CaY2InS (P4/mmm)

CaY2InS was built from CaLa2InO (P4/mmm) by replacing O by S, then replacing La by Y.

How was it computed?
The geometry is from PBEsol (our DFT code, 420 eV cutoff) under symmetry constraints. Values from the hybrid HSE06 (our DFT code) and the machine-learned potential SevenNet-0 follow a separate relaxation.

Computing times, on virtual CPUs of a shared AMD EPYC server
Method | k-points | One run
PBEsol (our DFT code) | 7×7×7 | 18 s on 1 CPU
MS0 (VASP) | 7×7×7 | not given
r2SCAN (VASP) | 7×7×7 | not given
HSE06 (our DFT code) | 6×6×6 | 63 s on 2 CPUs
SevenNet-0 | n/a | under 1 s on 1 CPU
One run is the wall time to compute the 5-atom cell from scratch, at fixed geometry with those k-points, plus any analysis of its bands, orbitals and charges, which differs between methods.

A machine-learned potential finds that this structure, once disturbed, distorts and gains at least 82 meV per atom. The formation energy's elemental references include the S8 molecule. HSE06 tends to make a metal's bands too wide and its moments too large, so a GGA is often nearer to measurement. The density of states is a broadened average over interpolated bands, and can be 20% or more from the value at the Fermi level itself.

Where are the atoms?
data_CaY2InS
_symmetry_space_group_name_H-M 'P4/mmm'
_symmetry_Int_Tables_number 123
_cell_length_a 5.143
_cell_length_b 5.143
_cell_length_c 5.138
_cell_angle_alpha 90
_cell_angle_beta 90
_cell_angle_gamma 90
loop_
_atom_site_label
_atom_site_fract_x
_atom_site_fract_y
_atom_site_fract_z
S1 0 0 0.5
Ca1 0 0 0
In1 0.5 0.5 0
Y1 0 0.5 0.5

What does the calculation predict?
Property | Method and value
Formation energy (eV/atom) | PBEsol gives −0.972, HSE06 gives −1.020, SevenNet-0 gives −0.942
Volume per atom (Å³) | PBEsol gives 27.18, HSE06 gives 28.04, SevenNet-0 gives 28.57
Bulk modulus (GPa) | PBEsol gives 60, HSE06 gives 58, SevenNet-0 gives 69
Density of states at E_F (states/eV per atom) | PBEsol gives 0.43, HSE06 gives 0.39

It has no band gap in PBEsol, and the states at the Fermi level are mainly Y d. It has none in HSE06 either.

What is known of its stability?
At 0 K, PBEsol finds no imaginary vibration at the zone centre, though SevenNet-0 finds it unstable, with imaginary vibration in a supercell of 40 atoms (down to 41i cm⁻¹).